Relaxed structures: La2Zr2GeO9

One point defect at a time was put into La2Zr2GeO9: Ge-on-Zr antisite (site 1 of 2); Zr-on-La antisite (14-fold site). The perfect cell has 28 atoms. Its lattice was held, and the atoms relaxed.

La2Zr2GeO9 (C2/m), relaxed in r2SCAN+rVV10:
{"group": "C2/m", "cell": {"a": 17.584, "b": 6.128, "c": 7.811, "beta": 110.83}, "sites": [["Ge", "4i", 0.1676, 0.5, 0.9883], ["La", "4i", 0.1046, 0, 0.6842], ["La", "4i", 0.2102, 0, 0.3134], ["O", "4h", 0, 0.2724, 0.5], ["O", "4i", 0.018, 0, 0.1873], ["O", "4i", 0.023, 0.5, 0.1856], ["O", "4i", 0.1547, 0.5, 0.7569], ["O", "4i", 0.2334, 0, 0.867], ["O", "8j", 0.1237, 0.2533, 0.0294], ["O", "8j", 0.1649, 0.2504, 0.4854], ["Zr", "4g", 0, 0.2432, 0], ["Zr", "4i", 0.0847, 0.5, 0.4592]]}

A neutral Ge-on-Zr antisite (site 1 of 2) in La2Zr2GeO9 (C2/m), 28-atom cell, relaxed in r2SCAN:
28
Lattice="0 6.1488 0 -2.8486 0 7.3158 8.8164 -3.0744 0.0465" pbc="T T T"
Zr 0 1.387 0
Ge 0 4.589 0
O 2.097 1.546 0.119
O 1.919 4.6 0.142
Ge 5.911 0.043 0.153
O 4.184 3.246 1.039
O -0.061 3.151 1.276
O -0.126 5.975 1.302
O 5.38 0.151 1.813
La 2.786 -0.053 2.314
La 6.046 3.001 2.301
Zr 0.18 3.076 3.303
O 1.488 1.529 3.538
O 1.544 4.581 3.558
O -1.424 1.662 3.658
O -1.424 4.458 3.658
O 4.48 -1.546 3.825
O 4.424 1.506 3.804
Zr 5.788 0.002 4.059
La 3.181 3.021 5.048
La -0.078 -0.074 5.061
O 0.588 3.226 5.55
O 6.029 0.077 6.086
O 6.093 2.901 6.06
O 1.784 0.171 6.323
O 3.871 -1.528 7.243
O 4.049 1.526 7.22
Ge 0.057 3.117 7.209

A neutral Ge-on-Zr antisite (site 1 of 2) in La2Zr2GeO9 (C2/m), 28-atom cell, relaxed in PBEsol:
28
Lattice="0 6.118 0 -2.8158 0 7.272 8.7601 -3.059 0.0638" pbc="T T T"
Zr 0 1.377 0
Ge 0 4.572 0
Ge 5.867 0.045 0.149
O 2.089 1.527 0.158
O 1.917 4.603 0.179
O 4.189 3.24 1.05
O -0.078 3.128 1.273
O -0.165 5.956 1.313
O 5.351 0.187 1.821
La 2.791 -0.049 2.322
La 6.022 2.955 2.305
Zr 0.184 3.044 3.288
O 1.498 1.513 3.541
O 1.542 4.553 3.537
O -1.408 1.635 3.636
O -1.408 4.425 3.636
O 4.446 -1.546 3.795
O 4.402 1.494 3.799
Zr 5.76 -0.015 4.048
La -0.078 -0.104 5.031
La 3.153 3.01 5.014
O 0.594 3.246 5.515
O 6.109 2.897 6.023
O 6.023 0.069 6.063
O 1.755 0.181 6.286
O 3.856 -1.532 7.178
O 4.027 1.544 7.157
Ge 0.077 3.104 7.187

A neutral Ge-on-Zr antisite (site 1 of 2) in La2Zr2GeO9 (C2/m), 28-atom cell, relaxed in r2SCAN+rVV10:
28
Lattice="0 6.1285 0 -2.8283 0 7.2812 8.792 -3.0642 0.0612" pbc="T T T"
Zr 0 1.382 0
Ge 0 4.577 0
O 2.095 1.534 0.136
Ge 5.897 0.043 0.156
O 1.914 4.592 0.153
O 4.175 3.249 1.044
O -0.071 3.142 1.268
O -0.133 5.956 1.307
O 5.377 0.146 1.817
La 2.793 -0.057 2.297
La 6.037 2.994 2.309
Zr 0.188 3.064 3.29
O 1.491 1.517 3.524
O 1.548 4.566 3.546
O -1.414 1.649 3.641
O -1.414 4.444 3.641
O 4.473 -1.547 3.819
O 4.415 1.502 3.796
Zr 5.776 0 4.052
La -0.073 -0.071 5.034
La 3.171 3.007 5.045
O 0.587 3.21 5.526
O 6.097 2.892 6.036
O 6.035 0.077 6.074
O 1.789 0.184 6.298
O 3.869 -1.531 7.207
O 4.05 1.528 7.19
Ge 0.066 3.107 7.187

A neutral Zr-on-La antisite (14-fold site) in La2Zr2GeO9 (C2/m), 28-atom cell, relaxed in r2SCAN (doubtful: the result may have an error that comes from the set-up or the analysis):
28
Lattice="0 6.1488 0 -2.8486 0 7.3158 8.8164 -3.0744 0.0465" pbc="T T T"
Ge 3.038 3.074 0.034
O 4.665 3.074 0.591
O 2.142 1.683 0.656
O 2.142 4.466 0.656
O -0.26 0 1.313
O -0.231 3.074 1.359
O 5.357 0 1.69
La 6.121 3.074 2.324
La 2.723 0 2.357
Zr 0.018 3.074 3.356
O 7.342 -1.45 3.708
O 7.342 1.45 3.708
O 4.343 -1.525 3.788
O 1.256 1.401 3.753
O 4.343 1.525 3.788
O 1.256 4.748 3.753
Zr 5.668 0 3.964
Zr 0.06 0 4.795
La 2.985 3.074 5.261
O 0.37 3.074 5.611
O 6.16 0 5.924
O -1.784 0 6.035
O 1.475 0 6.275
O 3.925 -1.446 6.921
O 3.925 1.446 6.921
Zr -2.72 1.494 7.249
Zr -2.72 4.655 7.249
Ge 2.941 0 7.301

A neutral Zr-on-La antisite (14-fold site) in La2Zr2GeO9 (C2/m), 28-atom cell, relaxed in PBEsol (doubtful: the result may have an error that comes from the set-up or the analysis):
28
Lattice="0 6.118 0 -2.8158 0 7.272 8.7601 -3.059 0.0638" pbc="T T T"
Ge 3.015 3.059 0.043
O 4.65 3.059 0.606
O 2.109 1.661 0.667
O 2.109 4.457 0.667
O -0.384 0 1.282
O -0.241 3.059 1.368
O 5.352 0 1.695
La 2.768 0 2.366
La 6.017 3.059 2.408
Zr 0.069 3.059 3.372
O 1.303 1.384 3.709
O -1.416 1.584 3.683
O -1.416 4.534 3.683
O 1.303 4.734 3.709
O 4.362 -1.53 3.762
O 4.362 1.53 3.762
Zr 5.697 0 3.965
Zr 0.034 0 4.723
La 2.978 3.059 5.215
O 0.41 3.059 5.568
O 6.181 0 5.921
O -1.862 0 6.015
O 1.415 0 6.244
O 3.913 -1.435 6.821
O 3.913 1.435 6.821
Ge 2.912 0 7.235
Zr -2.715 1.493 7.234
Zr -2.715 4.625 7.234

A neutral Zr-on-La antisite (14-fold site) in La2Zr2GeO9 (C2/m), 28-atom cell, relaxed in r2SCAN+rVV10 (doubtful: the result may have an error that comes from the set-up or the analysis):
28
Lattice="0 6.1285 0 -2.8283 0 7.2812 8.792 -3.0642 0.0612" pbc="T T T"
Ge 3.023 3.064 0.036
O 4.653 3.064 0.584
O 2.129 1.676 0.663
O 2.129 4.452 0.663
O -0.27 0 1.324
O -0.25 3.064 1.355
O 5.355 0 1.698
La 2.733 0 2.349
La 6.101 3.064 2.325
Zr 0.043 3.064 3.345
O 7.344 -1.459 3.718
O 1.278 1.399 3.734
O 7.344 1.459 3.718
O 1.278 4.729 3.734
O 4.349 -1.528 3.78
O 4.349 1.528 3.78
Zr 5.672 0 3.956
Zr 0.044 0 4.762
La 2.981 3.064 5.236
O 0.367 3.064 5.581
O 6.166 0 5.91
O -1.778 0 6.005
O 1.465 0 6.258
O 3.923 -1.444 6.895
O 3.923 1.444 6.895
Zr -2.71 1.489 7.22
Zr -2.71 4.639 7.22
Ge 2.936 0 7.268
